Relaxed structures: C5H13N3O3

Biaxial strain was applied to C5H13N3O3 in the (001) plane. Positive strain is tensile. The atoms and the rest of the lattice relaxed, so that the only stress is the imposed one.

C5H13N3O3 (P-1), relaxed in r2SCAN+D3(BJ):
{"group": "P-1", "cell": {"a": 6.422, "b": 6.677, "c": 10.327, "alpha": 74.39, "beta": 79.2, "gamma": 82.47}, "sites": [["C", "2i", 0.209, 0.6437, 0.6048], ["C", "2i", 0.2098, 0.7121, 0.4518], ["C", "2i", 0.3588, 0.7626, 0.6487], ["C", "2i", 0.3624, 0.6947, 0.8027], ["C", "2i", 0.4916, 0.1814, 0.1598], ["H", "2i", 0.0481, 0.6678, 0.6592], ["H", "2i", 0.1008, 0.6287, 0.4203], ["H", "2i", 0.1624, 0.8787, 0.4182], ["H", "2i", 0.1983, 0.183, 0.1134], ["H", "2i", 0.2028, 0.7178, 0.858], ["H", "2i", 0.2543, 0.4759, 0.6364], ["H", "2i", 0.2662, 0.4226, 0.1272], ["H", "2i", 0.2956, 0.0681, 0.8315], ["H", "2i", 0.3104, 0.9298, 0.6196], ["H", "2i", 0.368, 0.6827, 0.3961], ["H", "2i", 0.4144, 0.5294, 0.8333], ["H", "2i", 0.4508, 0.8918, 0.1427], ["H", "2i", 0.4797, 0.2597, 0.4057], ["N", "2i", 0.0759, 0.7738, 0.1263], ["N", "2i", 0.3029, 0.2674, 0.1339], ["N", "2i", 0.4494, 0.0149, 0.8395], ["O", "2i", 0.014, 0.9441, 0.1567], ["O", "2i", 0.0513, 0.3303, 0.8981], ["O", "2i", 0.27, 0.7076, 0.1217]]}

C5H13N3O3 (P-1), relaxed in r2SCAN+rVV10:
{"group": "P-1", "cell": {"a": 6.416, "b": 6.663, "c": 10.238, "alpha": 74.78, "beta": 78.8, "gamma": 82.46}, "sites": [["C", "2i", 0.2095, 0.6415, 0.6036], ["C", "2i", 0.2116, 0.7086, 0.4494], ["C", "2i", 0.3595, 0.7604, 0.648], ["C", "2i", 0.3623, 0.6927, 0.8031], ["C", "2i", 0.4917, 0.1828, 0.1593], ["H", "2i", 0.0479, 0.6664, 0.6591], ["H", "2i", 0.1024, 0.6247, 0.418], ["H", "2i", 0.1647, 0.8755, 0.416], ["H", "2i", 0.1987, 0.184, 0.1119], ["H", "2i", 0.2018, 0.7157, 0.8593], ["H", "2i", 0.2547, 0.4735, 0.635], ["H", "2i", 0.2668, 0.4243, 0.126], ["H", "2i", 0.2954, 0.0678, 0.8315], ["H", "2i", 0.311, 0.9279, 0.6191], ["H", "2i", 0.3708, 0.679, 0.3929], ["H", "2i", 0.4144, 0.5272, 0.8334], ["H", "2i", 0.4507, 0.8924, 0.1421], ["H", "2i", 0.4783, 0.2622, 0.4077], ["N", "2i", 0.0747, 0.7749, 0.1266], ["N", "2i", 0.3033, 0.2687, 0.1328], ["N", "2i", 0.4493, 0.0142, 0.8399], ["O", "2i", 0.0126, 0.9462, 0.1571], ["O", "2i", 0.0528, 0.3297, 0.8977], ["O", "2i", 0.2693, 0.7087, 0.1215]]}

C5H13N3O3 (P-1), relaxed in HSE06+D3(BJ):
{"group": "P-1", "cell": {"a": 6.423, "b": 6.694, "c": 10.616, "alpha": 74.43, "beta": 80.16, "gamma": 82.79}, "sites": [["C", "2i", 0.2096, 0.7157, 0.4574], ["C", "2i", 0.2105, 0.6479, 0.6055], ["C", "2i", 0.3602, 0.7651, 0.65], ["C", "2i", 0.365, 0.6965, 0.7993], ["C", "2i", 0.4884, 0.1807, 0.1631], ["H", "2i", 0.0506, 0.672, 0.6572], ["H", "2i", 0.1003, 0.632, 0.4267], ["H", "2i", 0.1619, 0.8817, 0.4247], ["H", "2i", 0.195, 0.1826, 0.1175], ["H", "2i", 0.2069, 0.7196, 0.8524], ["H", "2i", 0.2554, 0.4807, 0.636], ["H", "2i", 0.2644, 0.4208, 0.1313], ["H", "2i", 0.2986, 0.0664, 0.8296], ["H", "2i", 0.3126, 0.9318, 0.6213], ["H", "2i", 0.3668, 0.6877, 0.4038], ["H", "2i", 0.4164, 0.5318, 0.8294], ["H", "2i", 0.4483, 0.8932, 0.1444], ["H", "2i", 0.4794, 0.2571, 0.402], ["N", "2i", 0.0733, 0.774, 0.1289], ["N", "2i", 0.3003, 0.2663, 0.1378], ["N", "2i", 0.4523, 0.0137, 0.8373], ["O", "2i", 0.0127, 0.9421, 0.1581], ["O", "2i", 0.054, 0.3299, 0.8936], ["O", "2i", 0.2656, 0.71, 0.1238]]}

C5H13N3O3 (P-1), -2% biaxial strain in the (001) plane, relaxed in r2SCAN+D3(BJ):
{"group": "P-1", "cell": {"a": 6.287, "b": 6.543, "c": 10.507, "alpha": 73.74, "beta": 79.63, "gamma": 82.53}, "sites": [["C", "2i", 0.2021, 0.6472, 0.6032], ["C", "2i", 0.2034, 0.7184, 0.4523], ["C", "2i", 0.3548, 0.768, 0.6469], ["C", "2i", 0.3594, 0.696, 0.7986], ["C", "2i", 0.4928, 0.1774, 0.1638], ["H", "2i", 0.038, 0.6719, 0.6559], ["H", "2i", 0.0915, 0.6345, 0.4211], ["H", "2i", 0.1563, 0.8893, 0.4185], ["H", "2i", 0.1968, 0.7173, 0.8527], ["H", "2i", 0.1969, 0.1793, 0.1129], ["H", "2i", 0.2485, 0.4754, 0.635], ["H", "2i", 0.2675, 0.4257, 0.1224], ["H", "2i", 0.2904, 0.0772, 0.8235], ["H", "2i", 0.305, 0.9391, 0.6176], ["H", "2i", 0.3649, 0.6886, 0.3986], ["H", "2i", 0.4134, 0.5271, 0.829], ["H", "2i", 0.4534, 0.8829, 0.1456], ["H", "2i", 0.4807, 0.2537, 0.4064], ["N", "2i", 0.0772, 0.7711, 0.1231], ["N", "2i", 0.3021, 0.2658, 0.1341], ["N", "2i", 0.4476, 0.0241, 0.8321], ["O", "2i", 0.0137, 0.9383, 0.16], ["O", "2i", 0.0531, 0.3335, 0.9017], ["O", "2i", 0.2767, 0.7088, 0.1124]]}

C5H13N3O3 (P-1), -2% biaxial strain in the (001) plane, relaxed in rVV10:
{"group": "P-1", "cell": {"a": 6.297, "b": 6.575, "c": 10.636, "alpha": 72.61, "beta": 79.51, "gamma": 82.97}, "sites": [["C", "2i", 0.1996, 0.6504, 0.6032], ["C", "2i", 0.2011, 0.7224, 0.4523], ["C", "2i", 0.3545, 0.7713, 0.6453], ["C", "2i", 0.3598, 0.6973, 0.797], ["C", "2i", 0.4916, 0.1752, 0.1663], ["H", "2i", 0.0347, 0.6743, 0.6557], ["H", "2i", 0.0882, 0.6373, 0.4224], ["H", "2i", 0.1541, 0.8943, 0.4169], ["H", "2i", 0.1934, 0.1756, 0.1162], ["H", "2i", 0.1966, 0.7159, 0.8515], ["H", "2i", 0.2445, 0.4773, 0.6364], ["H", "2i", 0.2651, 0.4238, 0.1248], ["H", "2i", 0.2893, 0.0782, 0.8217], ["H", "2i", 0.306, 0.9437, 0.6145], ["H", "2i", 0.3632, 0.6943, 0.3985], ["H", "2i", 0.4136, 0.5275, 0.8284], ["H", "2i", 0.453, 0.8797, 0.1478], ["H", "2i", 0.4806, 0.2492, 0.4083], ["N", "2i", 0.076, 0.7695, 0.123], ["N", "2i", 0.2996, 0.2629, 0.1369], ["N", "2i", 0.4481, 0.0265, 0.8296], ["O", "2i", 0.0115, 0.9358, 0.1618], ["O", "2i", 0.0559, 0.3342, 0.9039], ["O", "2i", 0.2781, 0.7073, 0.1129]]}

C5H13N3O3 (P-1), -2% biaxial strain in the (001) plane, relaxed in r2SCAN+rVV10:
{"group": "P-1", "cell": {"a": 6.278, "b": 6.531, "c": 10.429, "alpha": 73.97, "beta": 79.35, "gamma": 82.46}, "sites": [["C", "2i", 0.2025, 0.6457, 0.6022], ["C", "2i", 0.2043, 0.7167, 0.4503], ["C", "2i", 0.3554, 0.7668, 0.6462], ["C", "2i", 0.3593, 0.6944, 0.7989], ["C", "2i", 0.4931, 0.1789, 0.1628], ["H", "2i", 0.0376, 0.6704, 0.6557], ["H", "2i", 0.0922, 0.6331, 0.4185], ["H", "2i", 0.1574, 0.8881, 0.4167], ["H", "2i", 0.196, 0.716, 0.8538], ["H", "2i", 0.1973, 0.1808, 0.111], ["H", "2i", 0.249, 0.4735, 0.6338], ["H", "2i", 0.268, 0.4278, 0.121], ["H", "2i", 0.2904, 0.0772, 0.8235], ["H", "2i", 0.3052, 0.9382, 0.6171], ["H", "2i", 0.3666, 0.6865, 0.396], ["H", "2i", 0.4136, 0.5253, 0.8293], ["H", "2i", 0.4533, 0.8835, 0.1448], ["H", "2i", 0.4793, 0.255, 0.4079], ["N", "2i", 0.0773, 0.7722, 0.1228], ["N", "2i", 0.3025, 0.2675, 0.1326], ["N", "2i", 0.4476, 0.0234, 0.8327], ["O", "2i", 0.0136, 0.9405, 0.1596], ["O", "2i", 0.0534, 0.3332, 0.9014], ["O", "2i", 0.2773, 0.7098, 0.1114]]}

C5H13N3O3 (P-1), -2% biaxial strain in the (001) plane, relaxed in HSE06+D3(BJ):
{"group": "P-1", "cell": {"a": 6.298, "b": 6.547, "c": 10.799, "alpha": 74.03, "beta": 80.37, "gamma": 82.88}, "sites": [["C", "2i", 0.2049, 0.7213, 0.4572], ["C", "2i", 0.2054, 0.65, 0.6032], ["C", "2i", 0.3578, 0.7693, 0.6473], ["C", "2i", 0.3629, 0.6974, 0.7942], ["C", "2i", 0.4897, 0.1767, 0.1675], ["H", "2i", 0.0423, 0.674, 0.6537], ["H", "2i", 0.0928, 0.6372, 0.4265], ["H", "2i", 0.1574, 0.8916, 0.4249], ["H", "2i", 0.1946, 0.1788, 0.1172], ["H", "2i", 0.2015, 0.7186, 0.8462], ["H", "2i", 0.2511, 0.4787, 0.6333], ["H", "2i", 0.2663, 0.4242, 0.1273], ["H", "2i", 0.2935, 0.0752, 0.8221], ["H", "2i", 0.309, 0.9401, 0.619], ["H", "2i", 0.3649, 0.6925, 0.4051], ["H", "2i", 0.4163, 0.5291, 0.8238], ["H", "2i", 0.4512, 0.8843, 0.147], ["H", "2i", 0.4788, 0.2521, 0.4036], ["N", "2i", 0.0751, 0.7714, 0.1245], ["N", "2i", 0.3002, 0.2648, 0.1384], ["N", "2i", 0.4504, 0.0228, 0.8302], ["O", "2i", 0.0129, 0.9371, 0.1599], ["O", "2i", 0.0547, 0.3332, 0.8988], ["O", "2i", 0.2722, 0.7111, 0.1137]]}

C5H13N3O3 (P-1), -1% biaxial strain in the (001) plane, relaxed in r2SCAN+D3(BJ):
{"group": "P-1", "cell": {"a": 6.352, "b": 6.611, "c": 10.411, "alpha": 73.91, "beta": 79.51, "gamma": 82.53}, "sites": [["C", "2i", 0.2035, 0.6481, 0.6044], ["C", "2i", 0.2047, 0.7179, 0.4523], ["C", "2i", 0.355, 0.7678, 0.6484], ["C", "2i", 0.3591, 0.697, 0.8013], ["C", "2i", 0.4938, 0.1778, 0.1612], ["H", "2i", 0.0409, 0.6723, 0.6577], ["H", "2i", 0.0943, 0.634, 0.421], ["H", "2i", 0.1573, 0.8867, 0.4184], ["H", "2i", 0.1979, 0.7186, 0.8559], ["H", "2i", 0.1985, 0.1787, 0.1134], ["H", "2i", 0.2491, 0.4782, 0.6362], ["H", "2i", 0.2671, 0.4217, 0.1258], ["H", "2i", 0.2903, 0.0734, 0.8292], ["H", "2i", 0.3062, 0.9371, 0.619], ["H", "2i", 0.3648, 0.6892, 0.3978], ["H", "2i", 0.412, 0.5299, 0.832], ["H", "2i", 0.4541, 0.8857, 0.1433], ["H", "2i", 0.4819, 0.254, 0.4053], ["N", "2i", 0.0771, 0.7701, 0.1254], ["N", "2i", 0.3035, 0.2644, 0.1341], ["N", "2i", 0.4461, 0.0207, 0.8373], ["O", "2i", 0.0144, 0.94, 0.1575], ["O", "2i", 0.0516, 0.3342, 0.8996], ["O", "2i", 0.2738, 0.7049, 0.1194]]}

C5H13N3O3 (P-1), -1% biaxial strain in the (001) plane, relaxed in r2SCAN+rVV10:
{"group": "P-1", "cell": {"a": 6.342, "b": 6.598, "c": 10.329, "alpha": 74.17, "beta": 79.15, "gamma": 82.46}, "sites": [["C", "2i", 0.2045, 0.6455, 0.6033], ["C", "2i", 0.2065, 0.7152, 0.45], ["C", "2i", 0.3558, 0.7655, 0.6476], ["C", "2i", 0.3591, 0.695, 0.8018], ["C", "2i", 0.4939, 0.1795, 0.1603], ["H", "2i", 0.0411, 0.67, 0.6576], ["H", "2i", 0.096, 0.6313, 0.4183], ["H", "2i", 0.1593, 0.8844, 0.4164], ["H", "2i", 0.1971, 0.7172, 0.8572], ["H", "2i", 0.1986, 0.1806, 0.1117], ["H", "2i", 0.2506, 0.4753, 0.6349], ["H", "2i", 0.2676, 0.4241, 0.1242], ["H", "2i", 0.2904, 0.0733, 0.8292], ["H", "2i", 0.3063, 0.9351, 0.6184], ["H", "2i", 0.3675, 0.6856, 0.3947], ["H", "2i", 0.4124, 0.5275, 0.8323], ["H", "2i", 0.4537, 0.8865, 0.1427], ["H", "2i", 0.4802, 0.2566, 0.4071], ["N", "2i", 0.0772, 0.7716, 0.1249], ["N", "2i", 0.3037, 0.2664, 0.1327], ["N", "2i", 0.4462, 0.0198, 0.8378], ["O", "2i", 0.0143, 0.9423, 0.1573], ["O", "2i", 0.0519, 0.3333, 0.8996], ["O", "2i", 0.2742, 0.7061, 0.1183]]}

C5H13N3O3 (P-1), -1% biaxial strain in the (001) plane, relaxed in HSE06+D3(BJ):
{"group": "P-1", "cell": {"a": 6.363, "b": 6.615, "c": 10.708, "alpha": 74.09, "beta": 80.35, "gamma": 82.88}, "sites": [["C", "2i", 0.2063, 0.7208, 0.4574], ["C", "2i", 0.2066, 0.6509, 0.6046], ["C", "2i", 0.3574, 0.769, 0.6492], ["C", "2i", 0.3622, 0.6983, 0.7973], ["C", "2i", 0.4909, 0.1771, 0.1648], ["H", "2i", 0.0451, 0.6749, 0.6554], ["H", "2i", 0.096, 0.6367, 0.4265], ["H", "2i", 0.1585, 0.8891, 0.4247], ["H", "2i", 0.1959, 0.1781, 0.118], ["H", "2i", 0.2026, 0.7201, 0.8497], ["H", "2i", 0.2516, 0.4814, 0.6352], ["H", "2i", 0.2658, 0.4201, 0.1305], ["H", "2i", 0.2934, 0.0717, 0.8275], ["H", "2i", 0.3095, 0.938, 0.6205], ["H", "2i", 0.365, 0.6927, 0.4049], ["H", "2i", 0.4147, 0.5316, 0.8272], ["H", "2i", 0.4519, 0.8868, 0.1451], ["H", "2i", 0.4807, 0.2526, 0.4021], ["N", "2i", 0.0756, 0.7705, 0.1267], ["N", "2i", 0.3015, 0.2633, 0.1385], ["N", "2i", 0.4488, 0.0196, 0.8351], ["O", "2i", 0.0139, 0.9384, 0.1578], ["O", "2i", 0.0524, 0.3339, 0.8966], ["O", "2i", 0.2699, 0.7076, 0.1204]]}

C5H13N3O3 (P-1), +1% biaxial strain in the (001) plane, relaxed in r2SCAN+D3(BJ):
{"group": "P-1", "cell": {"a": 6.48, "b": 6.745, "c": 10.302, "alpha": 73.9, "beta": 79.45, "gamma": 82.53}, "sites": [["C", "2i", 0.2095, 0.6462, 0.6068], ["C", "2i", 0.2103, 0.7122, 0.4531], ["C", "2i", 0.3581, 0.7645, 0.65], ["C", "2i", 0.3621, 0.6971, 0.8048], ["C", "2i", 0.4922, 0.1801, 0.1586], ["H", "2i", 0.0502, 0.6709, 0.6606], ["H", "2i", 0.1023, 0.6287, 0.4224], ["H", "2i", 0.1635, 0.8774, 0.4178], ["H", "2i", 0.1995, 0.1811, 0.1143], ["H", "2i", 0.2044, 0.7205, 0.86], ["H", "2i", 0.2543, 0.4798, 0.6399], ["H", "2i", 0.2668, 0.4178, 0.1285], ["H", "2i", 0.2958, 0.0669, 0.8339], ["H", "2i", 0.3101, 0.9304, 0.6196], ["H", "2i", 0.367, 0.6826, 0.398], ["H", "2i", 0.4135, 0.5331, 0.8367], ["H", "2i", 0.4516, 0.8928, 0.1425], ["H", "2i", 0.4822, 0.2576, 0.4044], ["N", "2i", 0.0762, 0.7727, 0.1278], ["N", "2i", 0.304, 0.2645, 0.1343], ["N", "2i", 0.4486, 0.0142, 0.8412], ["O", "2i", 0.015, 0.9421, 0.1567], ["O", "2i", 0.0497, 0.3298, 0.8975], ["O", "2i", 0.2681, 0.7061, 0.1253]]}

C5H13N3O3 (P-1), +1% biaxial strain in the (001) plane, relaxed in r2SCAN+rVV10:
{"group": "P-1", "cell": {"a": 6.47, "b": 6.733, "c": 10.22, "alpha": 74.21, "beta": 79.08, "gamma": 82.45}, "sites": [["C", "2i", 0.2099, 0.6437, 0.6058], ["C", "2i", 0.2121, 0.7093, 0.4509], ["C", "2i", 0.3584, 0.7623, 0.6495], ["C", "2i", 0.3616, 0.6955, 0.8055], ["C", "2i", 0.4928, 0.1812, 0.1579], ["H", "2i", 0.0497, 0.6686, 0.6607], ["H", "2i", 0.1037, 0.6257, 0.4199], ["H", "2i", 0.1659, 0.8749, 0.4156], ["H", "2i", 0.2, 0.1825, 0.1127], ["H", "2i", 0.2029, 0.7193, 0.8613], ["H", "2i", 0.2544, 0.4771, 0.6391], ["H", "2i", 0.2676, 0.4198, 0.1273], ["H", "2i", 0.2953, 0.067, 0.834], ["H", "2i", 0.3103, 0.9284, 0.6191], ["H", "2i", 0.3698, 0.6793, 0.3951], ["H", "2i", 0.4127, 0.5312, 0.8373], ["H", "2i", 0.4516, 0.8931, 0.1419], ["H", "2i", 0.4809, 0.2603, 0.4057], ["N", "2i", 0.0763, 0.7741, 0.1266], ["N", "2i", 0.3046, 0.2661, 0.1329], ["N", "2i", 0.4483, 0.0138, 0.8417], ["O", "2i", 0.0148, 0.9441, 0.1558], ["O", "2i", 0.0501, 0.3288, 0.8986], ["O", "2i", 0.2686, 0.707, 0.1239]]}

C5H13N3O3 (P-1), +1% biaxial strain in the (001) plane, relaxed in HSE06+D3(BJ):
{"group": "P-1", "cell": {"a": 6.491, "b": 6.749, "c": 10.579, "alpha": 74.22, "beta": 80.26, "gamma": 82.87}, "sites": [["C", "2i", 0.2126, 0.713, 0.4584], ["C", "2i", 0.2129, 0.6475, 0.6073], ["C", "2i", 0.3612, 0.7646, 0.6511], ["C", "2i", 0.3663, 0.6977, 0.8011], ["C", "2i", 0.4878, 0.1801, 0.1622], ["H", "2i", 0.0547, 0.6718, 0.6587], ["H", "2i", 0.1045, 0.629, 0.4283], ["H", "2i", 0.1656, 0.8776, 0.4242], ["H", "2i", 0.1956, 0.1813, 0.1187], ["H", "2i", 0.2101, 0.7213, 0.8543], ["H", "2i", 0.2567, 0.4816, 0.6393], ["H", "2i", 0.2644, 0.4172, 0.1329], ["H", "2i", 0.3012, 0.0648, 0.8316], ["H", "2i", 0.3145, 0.9301, 0.6214], ["H", "2i", 0.3681, 0.6847, 0.4052], ["H", "2i", 0.4164, 0.5341, 0.8322], ["H", "2i", 0.4473, 0.8945, 0.1443], ["H", "2i", 0.4802, 0.2574, 0.4009], ["N", "2i", 0.0732, 0.7741, 0.1296], ["N", "2i", 0.3007, 0.2644, 0.1384], ["N", "2i", 0.4533, 0.0125, 0.8389], ["O", "2i", 0.0132, 0.9417, 0.1575], ["O", "2i", 0.0523, 0.3287, 0.8938], ["O", "2i", 0.2632, 0.7099, 0.1261]]}

C5H13N3O3 (P-1), +2% biaxial strain in the (001) plane, relaxed in r2SCAN+D3(BJ):
{"group": "P-1", "cell": {"a": 6.543, "b": 6.816, "c": 10.162, "alpha": 75.4, "beta": 78.38, "gamma": 82.52}, "sites": [["C", "2i", 0.2194, 0.6345, 0.6057], ["C", "2i", 0.2214, 0.6943, 0.4509], ["C", "2i", 0.3688, 0.7515, 0.648], ["C", "2i", 0.3729, 0.688, 0.8037], ["C", "2i", 0.4826, 0.1899, 0.1597], ["H", "2i", 0.0613, 0.6622, 0.6619], ["H", "2i", 0.1173, 0.6075, 0.4207], ["H", "2i", 0.172, 0.8554, 0.4163], ["H", "2i", 0.1942, 0.1919, 0.1136], ["H", "2i", 0.2161, 0.712, 0.8617], ["H", "2i", 0.2611, 0.471, 0.6387], ["H", "2i", 0.2617, 0.4255, 0.1287], ["H", "2i", 0.3101, 0.0565, 0.8313], ["H", "2i", 0.3226, 0.9146, 0.619], ["H", "2i", 0.3782, 0.6669, 0.3935], ["H", "2i", 0.424, 0.5269, 0.8335], ["H", "2i", 0.4404, 0.9049, 0.1441], ["H", "2i", 0.4728, 0.2724, 0.4094], ["N", "2i", 0.0682, 0.7829, 0.1288], ["N", "2i", 0.2977, 0.2739, 0.1343], ["N", "2i", 0.4605, 0.0029, 0.8395], ["O", "2i", 0.0067, 0.9511, 0.159], ["O", "2i", 0.0564, 0.3196, 0.8964], ["O", "2i", 0.2587, 0.7173, 0.1248]]}

C5H13N3O3 (P-1), +2% biaxial strain in the (001) plane, relaxed in rVV10:
{"group": "P-1", "cell": {"a": 6.554, "b": 6.846, "c": 10.22, "alpha": 74.87, "beta": 77.57, "gamma": 82.99}, "sites": [["C", "2i", 0.2214, 0.632, 0.6063], ["C", "2i", 0.2245, 0.6915, 0.4508], ["C", "2i", 0.3717, 0.7508, 0.6468], ["C", "2i", 0.374, 0.6883, 0.8032], ["C", "2i", 0.4804, 0.1885, 0.1613], ["H", "2i", 0.0618, 0.6582, 0.6634], ["H", "2i", 0.1192, 0.6035, 0.4222], ["H", "2i", 0.1754, 0.8529, 0.4153], ["H", "2i", 0.1898, 0.1886, 0.1172], ["H", "2i", 0.2156, 0.7107, 0.8622], ["H", "2i", 0.2586, 0.4239, 0.1314], ["H", "2i", 0.2629, 0.4682, 0.64], ["H", "2i", 0.3108, 0.0568, 0.8309], ["H", "2i", 0.3264, 0.9142, 0.6164], ["H", "2i", 0.3826, 0.6653, 0.3922], ["H", "2i", 0.4235, 0.5268, 0.8346], ["H", "2i", 0.4382, 0.9017, 0.1459], ["H", "2i", 0.4684, 0.2727, 0.4113], ["N", "2i", 0.0644, 0.7806, 0.1296], ["N", "2i", 0.2941, 0.2716, 0.1376], ["N", "2i", 0.4624, 0.0044, 0.8386], ["O", "2i", 0.0016, 0.9488, 0.1623], ["O", "2i", 0.0608, 0.3206, 0.899], ["O", "2i", 0.2571, 0.714, 0.1267]]}

C5H13N3O3 (P-1), +2% biaxial strain in the (001) plane, relaxed in r2SCAN+rVV10:
{"group": "P-1", "cell": {"a": 6.533, "b": 6.803, "c": 10.092, "alpha": 75.59, "beta": 78.17, "gamma": 82.45}, "sites": [["C", "2i", 0.2184, 0.6339, 0.6046], ["C", "2i", 0.2209, 0.6936, 0.4487], ["C", "2i", 0.3678, 0.7509, 0.6472], ["C", "2i", 0.3714, 0.6873, 0.8039], ["C", "2i", 0.4838, 0.1909, 0.1589], ["H", "2i", 0.0596, 0.6617, 0.6615], ["H", "2i", 0.1163, 0.6071, 0.418], ["H", "2i", 0.1719, 0.8553, 0.4142], ["H", "2i", 0.1956, 0.1942, 0.1113], ["H", "2i", 0.2138, 0.7116, 0.8625], ["H", "2i", 0.2603, 0.47, 0.6374], ["H", "2i", 0.2635, 0.428, 0.1272], ["H", "2i", 0.3095, 0.0569, 0.8316], ["H", "2i", 0.3213, 0.9144, 0.6185], ["H", "2i", 0.3784, 0.6657, 0.3907], ["H", "2i", 0.422, 0.5257, 0.8338], ["H", "2i", 0.4405, 0.9054, 0.1433], ["H", "2i", 0.473, 0.2733, 0.4108], ["N", "2i", 0.0687, 0.7842, 0.1282], ["N", "2i", 0.2992, 0.276, 0.1327], ["N", "2i", 0.4601, 0.0026, 0.84], ["O", "2i", 0.0076, 0.9533, 0.1583], ["O", "2i", 0.0569, 0.3188, 0.8961], ["O", "2i", 0.2596, 0.7181, 0.1235]]}

C5H13N3O3 (P-1), +2% biaxial strain in the (001) plane, relaxed in HSE06+D3(BJ):
{"group": "P-1", "cell": {"a": 6.554, "b": 6.816, "c": 10.467, "alpha": 74.98, "beta": 79.76, "gamma": 82.84}, "sites": [["C", "2i", 0.218, 0.7025, 0.4579], ["C", "2i", 0.2189, 0.6405, 0.6077], ["C", "2i", 0.3671, 0.7567, 0.6507], ["C", "2i", 0.3733, 0.692, 0.8013], ["C", "2i", 0.4815, 0.187, 0.1622], ["H", "2i", 0.0622, 0.6661, 0.6606], ["H", "2i", 0.1126, 0.6169, 0.4279], ["H", "2i", 0.1691, 0.8641, 0.424], ["H", "2i", 0.1926, 0.1891, 0.118], ["H", "2i", 0.2186, 0.7156, 0.8564], ["H", "2i", 0.261, 0.4219, 0.1332], ["H", "2i", 0.2614, 0.4769, 0.6396], ["H", "2i", 0.3111, 0.057, 0.8308], ["H", "2i", 0.3208, 0.9199, 0.6219], ["H", "2i", 0.3726, 0.6754, 0.4031], ["H", "2i", 0.4235, 0.5306, 0.8313], ["H", "2i", 0.4399, 0.9034, 0.1451], ["H", "2i", 0.4762, 0.266, 0.4033], ["N", "2i", 0.0685, 0.7816, 0.1308], ["N", "2i", 0.2969, 0.2709, 0.1382], ["N", "2i", 0.4613, 0.0042, 0.8385], ["O", "2i", 0.0087, 0.9478, 0.1592], ["O", "2i", 0.0558, 0.3207, 0.8927], ["O", "2i", 0.2567, 0.7178, 0.127]]}

C5H13N3O3 (P-1), +2% biaxial strain in the (001) plane, other dimensions held, relaxed in r2SCAN+D3(BJ) (doubtful: a control may not isolate what it is meant to, or may not be quite as described):
{"group": "P-1", "cell": {"a": 6.544, "b": 6.811, "c": 10.395, "alpha": 73.39, "beta": 79.48, "gamma": 82.53}, "sites": [["C", "2i", 0.2117, 0.65, 0.6106], ["C", "2i", 0.2122, 0.7166, 0.4578], ["C", "2i", 0.3582, 0.7677, 0.6533], ["C", "2i", 0.3627, 0.6998, 0.8071], ["C", "2i", 0.4924, 0.1787, 0.1573], ["H", "2i", 0.0539, 0.6731, 0.6641], ["H", "2i", 0.1053, 0.6334, 0.4278], ["H", "2i", 0.1651, 0.8805, 0.4223], ["H", "2i", 0.2011, 0.1798, 0.115], ["H", "2i", 0.2066, 0.7226, 0.8619], ["H", "2i", 0.2566, 0.485, 0.644], ["H", "2i", 0.2674, 0.4138, 0.1294], ["H", "2i", 0.2976, 0.066, 0.8357], ["H", "2i", 0.31, 0.9323, 0.6227], ["H", "2i", 0.3673, 0.6886, 0.403], ["H", "2i", 0.4133, 0.5368, 0.8393], ["H", "2i", 0.4516, 0.8937, 0.1423], ["H", "2i", 0.4836, 0.2532, 0.4006], ["N", "2i", 0.0768, 0.7723, 0.1281], ["N", "2i", 0.3052, 0.2623, 0.1341], ["N", "2i", 0.449, 0.0137, 0.8428], ["O", "2i", 0.0157, 0.9401, 0.1559], ["O", "2i", 0.0474, 0.3286, 0.8982], ["O", "2i", 0.2666, 0.7055, 0.1274]]}

C5H13N3O3 (P-1), +2% biaxial strain in the (001) plane, other dimensions held, relaxed in rVV10 (doubtful: a control may not isolate what it is meant to, or may not be quite as described):
{"group": "P-1", "cell": {"a": 6.554, "b": 6.843, "c": 10.487, "alpha": 72.25, "beta": 79.17, "gamma": 82.97}, "sites": [["C", "2i", 0.2089, 0.7208, 0.4576], ["C", "2i", 0.2093, 0.6529, 0.6106], ["C", "2i", 0.3575, 0.7713, 0.6517], ["C", "2i", 0.3631, 0.7009, 0.8059], ["C", "2i", 0.4914, 0.1761, 0.1596], ["H", "2i", 0.0509, 0.6746, 0.6647], ["H", "2i", 0.1008, 0.6358, 0.4297], ["H", "2i", 0.1617, 0.8855, 0.4205], ["H", "2i", 0.1977, 0.1743, 0.119], ["H", "2i", 0.2064, 0.7203, 0.8619], ["H", "2i", 0.2532, 0.4868, 0.6456], ["H", "2i", 0.2647, 0.4101, 0.1327], ["H", "2i", 0.2955, 0.067, 0.8347], ["H", "2i", 0.31, 0.9369, 0.6198], ["H", "2i", 0.3645, 0.6944, 0.4019], ["H", "2i", 0.414, 0.5372, 0.8387], ["H", "2i", 0.452, 0.8897, 0.1445], ["H", "2i", 0.484, 0.2477, 0.4033], ["N", "2i", 0.0754, 0.7692, 0.1283], ["N", "2i", 0.3026, 0.2581, 0.1375], ["N", "2i", 0.4484, 0.0162, 0.841], ["O", "2i", 0.0125, 0.9375, 0.1569], ["O", "2i", 0.0492, 0.3318, 0.8999], ["O", "2i", 0.2674, 0.7022, 0.1295]]}
